Relaxed structures: MoRu

The crystal structure of MoRu was changed from P-3m1 to P-6m2, CuPt type or CsCl type. The composition was held, and the atoms and the lattice relaxed within each structure's symmetry.

MoRu (P-3m1), unstable to distortion according to a learned potential, relaxed in PBE (VASP):
{"group": "P-3m1", "cell": {"a": 2.764, "c": 9.002}, "sites": [["Mo", "2d", "1/3", "2/3", 0.3621], ["Ru", "2d", "1/3", "2/3", 0.8774]]}

MoRu (P-3m1), unstable to distortion according to a learned potential, relaxed in vdW-DF-cx (SIESTA):
{"group": "P-3m1", "cell": {"a": 2.745, "c": 8.935}, "sites": [["Mo", "2d", "1/3", "2/3", 0.3626], ["Ru", "2d", "1/3", "2/3", 0.878]]}

MoRu (P-6m2), relaxed in PBE (VASP):
{"group": "P-6m2", "cell": {"a": 2.77, "c": 4.447}, "sites": [["Mo", "1e", "2/3", "1/3", 0], ["Ru", "1d", "1/3", "2/3", 0.5]]}

MoRu (R-3m), relaxed in vdW-DF-cx (SIESTA):
{"group": "R-3m", "cell": {"a": 2.739, "c": 13.412}, "sites": [["Mo", "3a", 0, 0, 0], ["Ru", "3b", 0, 0, 0.5]]}

MoRu (Pm-3m), spin-polarized, unstable to distortion according to a learned potential, relaxed in PBE (VASP):
{"group": "Pm-3m", "cell": {"a": 3.112}, "sites": [["Mo", "1a", 0, 0, 0], ["Ru", "1b", 0.5, 0.5, 0.5]]}
